Relaxed structures: BaGa2O4

In BaGa2O4, one Ga atom in 8 (site 1 of 2) was replaced by Al or Sn. All runs used one cell of 28 atoms, in which the atoms and the lattice relaxed.

BaGa2O4 (Cc), relaxed in HSE06:
{"group": "Cc", "cell": {"a": 7.466, "b": 13.54, "c": 5.865, "beta": 128.42}, "sites": [["Ba", "4a", 0.4995, 0.3714, 0.4993], ["Ga", "4a", 0.1264, 0.4326, 0.7605], ["Ga", "4a", 0.3413, 0.2221, 0.8251], ["O", "4a", 0.1262, 0.2451, 0.4288], ["O", "4a", 0.2402, 0.4854, 0.5799], ["O", "4a", 0.2513, 0.3146, 0.9657], ["O", "4a", 0.3284, 0.0998, 0.9569]]}

BaGa2O4 (Cc), relaxed in PBEsol:
{"group": "Cc", "cell": {"a": 7.404, "b": 13.294, "c": 5.864, "beta": 128.32}, "sites": [["Ba", "4a", 0.0014, 0.1302, 0.9983], ["Ga", "4a", 0.1265, 0.4335, 0.7629], ["Ga", "4a", 0.3417, 0.2202, 0.8252], ["O", "4a", 0.1292, 0.2457, 0.4289], ["O", "4a", 0.2403, 0.311, 0.9636], ["O", "4a", 0.2493, 0.4845, 0.5878], ["O", "4a", 0.3248, 0.094, 0.9493]]}

BaGa2O4 (Cc), relaxed in r2SCAN:
{"group": "Cc", "cell": {"a": 7.536, "b": 13.249, "c": 5.888, "beta": 129.11}, "sites": [["Ba", "4a", 0.0127, 0.127, 0.0092], ["Ga", "4a", 0.1274, 0.4338, 0.762], ["Ga", "4a", 0.3372, 0.2206, 0.8218], ["O", "4a", 0.1196, 0.2459, 0.4255], ["O", "4a", 0.2437, 0.3115, 0.9652], ["O", "4a", 0.246, 0.4838, 0.5861], ["O", "4a", 0.3266, 0.0933, 0.9463]]}

Al substituting for Ga (site 1 of 2) in BaGa2O4 (Cc), 1 in 8, relaxed in HSE06:
28
Lattice="-7.4458 0.0188 -0.0283 -3.7396 6.8047 -0.0168 -0.1781 0.004 -9.1545" pbc="T T T"
O -2.416 0.198 -8.792
Ga -3.926 0.917 -7.968
Ga -2.543 3.786 -7.654
O -8.235 3.351 -7.229
O -3.713 2.509 -7.025
O -3.114 5.412 -6.977
Ba -5.735 5.087 -6.877
O -8.04 6.612 -6.533
Al -9.449 5.89 -5.716
Ga -8.074 3.057 -5.407
O -6.308 3.457 -4.935
O -1.257 1.406 -4.765
O -9.162 4.401 -4.794
Ba -3.87 1.739 -4.597
O -6.11 0.168 -4.337
Ga -7.555 0.926 -3.443
Ga -6.169 3.791 -3.115
O -4.415 3.359 -2.63
O -7.327 2.511 -2.485
O -6.766 5.439 -2.51
Ba -9.385 5.086 -2.347
O -4.154 6.61 -1.955
Ga -5.651 5.888 -1.116
Ga -4.266 3.037 -0.807
O -2.522 3.492 -0.325
O -4.847 1.377 -0.217
O -5.448 4.296 -0.166
Ba -7.461 1.777 -0.042

Al substituting for Ga (site 1 of 2) in BaGa2O4 (Cc), 1 in 8, relaxed in PBEsol:
28
Lattice="-7.3835 0.0203 -0.0091 -3.7099 6.6801 -0.0062 -0.1536 0.0026 -9.1705" pbc="T T T"
O -2.333 0.21 -8.769
Ga -3.877 0.89 -7.959
Ga -2.504 3.741 -7.66
O -8.129 3.3 -7.22
O -3.744 2.514 -7.038
O -10.459 5.405 -7.02
Ba -5.655 4.971 -6.882
O -7.911 6.477 -6.484
Al -9.358 5.788 -5.686
Ga -7.991 2.97 -5.396
O -6.225 3.388 -4.926
O -1.228 1.291 -4.814
O -9.158 4.259 -4.783
Ba -3.797 1.736 -4.598
O -5.999 0.18 -4.288
Ga -7.484 0.9 -3.418
Ga -6.113 3.749 -3.105
O -4.358 3.301 -2.62
O -7.351 2.523 -2.484
O -6.701 5.421 -2.535
Ba -9.279 4.972 -2.328
O -4.07 6.478 -1.909
Ga -5.607 5.794 -1.094
Ga -4.23 2.957 -0.794
O -2.483 3.423 -0.318
O -4.808 1.277 -0.235
O -5.483 4.169 -0.165
Ba -7.382 1.773 -0.031

Al substituting for Ga (site 1 of 2) in BaGa2O4 (Cc), 1 in 8, relaxed in r2SCAN:
28
Lattice="-7.4935 0.0219 0.001 -3.7667 6.6729 -0.0008 -0.1434 0.0023 -9.1192" pbc="T T T"
Ba -7.603 1.74 -9.099
O -2.38 0.214 -8.727
Ga -3.92 0.886 -7.913
Ga -2.547 3.73 -7.625
O -8.288 3.301 -7.181
O -3.767 2.5 -6.988
O -10.583 5.403 -6.974
Ba -5.696 5.006 -6.791
O -8.042 6.468 -6.444
Al -9.485 5.787 -5.645
Ga -8.118 2.976 -5.368
O -6.357 3.378 -4.902
O -1.218 1.288 -4.796
O -9.267 4.266 -4.742
Ba -3.814 1.702 -4.525
O -6.102 0.183 -4.266
Ga -7.584 0.896 -3.395
Ga -6.216 3.738 -3.092
O -4.467 3.305 -2.609
O -7.432 2.509 -2.456
O -6.778 5.415 -2.522
Ba -9.383 5.003 -2.261
O -4.153 6.465 -1.904
Ga -5.685 5.789 -1.084
Ga -4.309 2.962 -0.795
O -2.568 3.416 -0.323
O -4.859 1.274 -0.239
O -5.542 4.176 -0.149

Sn substituting for Ga (site 1 of 2) in BaGa2O4 (Cc), 1 in 8, spin-polarized, relaxed in HSE06:
28
Lattice="-7.4404 -0.1711 0.001 -3.5672 6.7494 0.1215 -0.1417 -0.1726 -9.327" pbc="T T T"
Ba -7.543 1.246 -9.223
O -2.367 -0.104 -8.946
Ga -3.808 0.69 -8.087
Ga -2.398 3.49 -7.835
O -3.007 5.19 -7.487
O -8.101 2.962 -7.247
O -3.574 2.264 -7.103
Ba -5.633 4.605 -7.05
O -7.777 6.317 -6.526
Sn -9.609 5.853 -5.794
Ga -8.022 2.852 -5.393
O -6.297 3.327 -4.865
O -9.282 4.101 -4.844
O -1.125 1.423 -4.647
Ba -3.708 1.515 -4.585
O -5.898 0.083 -4.024
Ga -7.431 0.825 -3.268
Ga -6.053 3.649 -3.05
O -4.294 3.177 -2.637
O -6.597 5.329 -2.454
O -7.23 2.416 -2.319
Ba -9.216 4.702 -2.273
O -3.97 6.548 -1.781
Ga -5.496 5.785 -1.039
Ga -4.171 2.877 -0.812
O -2.399 3.231 -0.31
O -5.308 4.16 -0.165
O -4.802 1.28 -0.135

Sn substituting for Ga (site 1 of 2) in BaGa2O4 (Cc), 1 in 8, spin-polarized, relaxed in PBEsol:
28
Lattice="-7.3849 -0.167 0.0177 -3.5417 6.6226 0.1307 -0.1201 -0.1706 -9.3353" pbc="T T T"
Ba -7.449 1.236 -9.213
O -2.286 -0.094 -8.912
Ga -3.764 0.67 -8.073
Ga -2.365 3.46 -7.839
O -2.978 5.178 -7.535
O -8.009 2.918 -7.242
O -3.596 2.273 -7.104
Ba -5.561 4.496 -7.044
O -7.661 6.185 -6.473
Sn -9.531 5.764 -5.76
Ga -7.945 2.777 -5.384
O -6.216 3.259 -4.86
O -9.269 3.967 -4.825
O -1.088 1.308 -4.698
Ba -3.652 1.51 -4.585
O -5.805 0.093 -3.979
Ga -7.37 0.796 -3.244
Ga -6 3.608 -3.04
O -4.235 3.132 -2.632
O -6.553 5.3 -2.469
O -7.229 2.409 -2.311
Ba -9.133 4.598 -2.251
O -3.905 6.401 -1.738
Ga -5.469 5.684 -1.012
Ga -4.143 2.8 -0.805
O -2.369 3.166 -0.303
O -4.761 1.177 -0.159
O -5.357 4.028 -0.159

Sn substituting for Ga (site 1 of 2) in BaGa2O4 (Cc), 1 in 8, spin-polarized, relaxed in r2SCAN:
28
Lattice="-7.4683 -0.1783 0.0269 -3.5718 6.6321 0.1441 -0.1096 -0.1842 -9.3097" pbc="T T T"
Ba -7.495 1.175 -9.136
O -2.32 -0.117 -8.892
Ga -3.786 0.65 -8.049
Ga -2.38 3.433 -7.821
O -2.968 5.154 -7.525
O -8.112 2.9 -7.208
O -3.592 2.242 -7.075
Ba -5.584 4.483 -6.993
O -7.762 6.174 -6.454
Sn -9.629 5.77 -5.749
Ga -8.046 2.789 -5.357
O -6.326 3.265 -4.826
O -9.354 3.991 -4.813
O -1.091 1.348 -4.652
Ba -3.665 1.442 -4.521
O -5.899 0.079 -3.977
Ga -7.44 0.797 -3.218
Ga -6.064 3.604 -3.021
O -4.303 3.131 -2.624
O -6.596 5.302 -2.453
O -7.264 2.395 -2.277
Ba -9.212 4.602 -2.205
O -3.959 6.416 -1.73
Ga -5.511 5.693 -1
Ga -4.189 2.801 -0.805
O -2.42 3.15 -0.3
O -4.794 1.182 -0.151
O -5.376 4.042 -0.156

Sn substituting for Ga (site 1 of 2) in BaGa2O4 (Cc), 1 in 8, spin-polarized, relaxed in r2SCAN+rVV10:
28
Lattice="-7.4663 -0.1674 0.0415 -3.5782 6.5127 0.1542 -0.091 -0.1858 -9.2665" pbc="T T T"
Ba -7.44 1.155 -9.057
O -2.278 -0.108 -8.817
Ga -3.771 0.619 -7.996
Ga -2.373 3.384 -7.791
O -10.416 4.946 -7.477
O -8.108 2.863 -7.168
O -3.609 2.22 -7.037
Ba -5.541 4.393 -6.931
O -7.745 6.04 -6.381
Sn -9.628 5.694 -5.694
Ga -8.049 2.739 -5.323
O -6.337 3.22 -4.795
O -9.391 3.9 -4.773
O -1.066 1.268 -4.656
Ba -3.624 1.398 -4.467
O -5.878 0.096 -3.933
Ga -7.434 0.78 -3.179
Ga -6.063 3.57 -3.002
O -4.307 3.093 -2.615
O -6.586 5.277 -2.447
O -7.283 2.384 -2.252
Ba -9.183 4.537 -2.147
O -3.945 6.282 -1.687
Ga -5.519 5.603 -0.966
Ga -4.2 2.731 -0.807
O -2.437 3.08 -0.301
O -4.775 1.091 -0.176
O -5.428 3.931 -0.149
